Relaxed structures: BiSb3Te6

The Sb and Bi atoms of BiSb3Te6 were arranged in different patterns on the sites that they share. All patterns used one cell of 20 atoms with 8 of these sites, and the atoms and the lattice relaxed.

BiSb3Te6 (C2/m), C2/m order with 47% unlike pairs, relaxed in PBEsol (VASP) (doubtful: the k-mesh, or the interpolation on it, may be too coarse):
{"group": "C2/m", "cell": {"a": 7.942, "b": 22.366, "c": 7.392, "beta": 109.29}, "sites": [["Bi", "4h", 0, 0.3002, 0.5], ["Sb", "4g", 0, 0.1986, 0], ["Sb", "4g", 0, 0.4022, 0], ["Sb", "4h", 0, 0.0997, 0.5], ["Te", "2a", 0, 0, 0], ["Te", "2d", 0, 0.5, 0.5], ["Te", "4i", 0.2498, 0.5, 0.2517], ["Te", "8j", 0.246, 0.1042, 0.2465], ["Te", "8j", 0.2497, 0.196, 0.7552]]}

BiSb3Te6 (C2/m), C2/m order with 37% unlike pairs, relaxed in PBEsol (VASP) (doubtful: the k-mesh, or the interpolation on it, may be too coarse):
{"group": "C2/m", "cell": {"a": 7.334, "b": 23.01, "c": 7.895, "beta": 111.31}, "sites": [["Bi", "4g", 0, 0.4004, 0], ["Sb", "4g", 0, 0.1982, 0], ["Sb", "4h", 0, 0.1028, 0.5], ["Sb", "4h", 0, 0.303, 0.5], ["Te", "2a", 0, 0, 0], ["Te", "2d", 0, 0.5, 0.5], ["Te", "4i", 0.2443, 0, 0.7437], ["Te", "8j", 0.2473, 0.1055, 0.2518], ["Te", "8j", 0.2474, 0.1987, 0.7475]]}
